Hexagonal InCdSb from first principles

InCdSb was modelled from InSnSb (P63mc) by replacing Sn by Cd.

How was it computed?
The geometry is from r2SCAN (our DFT code, 500 eV cutoff) under symmetry constraints. Values from the hybrid HSE06 (our DFT code) and PBEsol (our DFT code) follow a separate relaxation.

Computing times, on virtual CPUs of a shared AMD EPYC server
Method | k-points | One run
r2SCAN (our DFT code) | 11×11×4 | 79 s on 1 CPU
PBEsol (our DFT code) | 11×11×4 | 49 s on 1 CPU
rSCAN (VASP) | 11×11×4 | not given
OFR2 (VASP) | 11×11×4 | not given
HSE06 (our DFT code) | 9×9×3 | 91 s on 6 CPUs
One run is the wall time to compute the 6-atom cell from scratch, at fixed geometry with those k-points, plus any analysis of its bands, orbitals and charges, which differs between methods.

A machine-learned potential finds that this structure, once disturbed, distorts and gains at least 32 meV per atom. HSE06 tends to make a metal's bands too wide and its moments too large, so a GGA is often nearer to measurement. The density of states is a broadened average over interpolated bands, and can be 20% or more from the value at the Fermi level itself.

What does the calculation predict?
Property | r2SCAN | HSE06 | PBEsol
Formation energy (eV/atom) | 0.027 | 0.049 | 0.077
Volume per atom (Å³) | 27.85 | 28.03 | 26.82
Bulk modulus (GPa) | n/a | 37 | 47
Density of states at E_F (states/eV per atom) | 0.51 | 0.38 | 0.51
Highest phonon at Γ (cm⁻¹) | 120 | 123 | 123

It has no band gap in r2SCAN, and the states at the Fermi level are mainly Sb p and In p. It has none in HSE06 either. With 14×14×5 k-points in place of 11×11×4, r2SCAN gives a density of states at E_F of 0.46 states/eV per atom.

What is known of its stability?
At 0 K, r2SCAN finds no imaginary vibration at the zone centre, though the machine-learned potential PET-MAD-S 1.6 finds a vibration that is very soft or unstable. In r2SCAN it is unstable against its elements.

Where are the atoms?
data_InCdSb
_symmetry_space_group_name_H-M 'P63mc'
_symmetry_Int_Tables_number 186
_cell_length_a 4.309
_cell_length_b 4.309
_cell_length_c 10.394
_cell_angle_alpha 90
_cell_angle_beta 90
_cell_angle_gamma 120
loop_
_atom_site_label
_atom_site_fract_x
_atom_site_fract_y
_atom_site_fract_z
In1 0.3333 0.6667 0.0016
Cd1 0.3333 0.6667 0.3237
Sb1 0 0 0.1616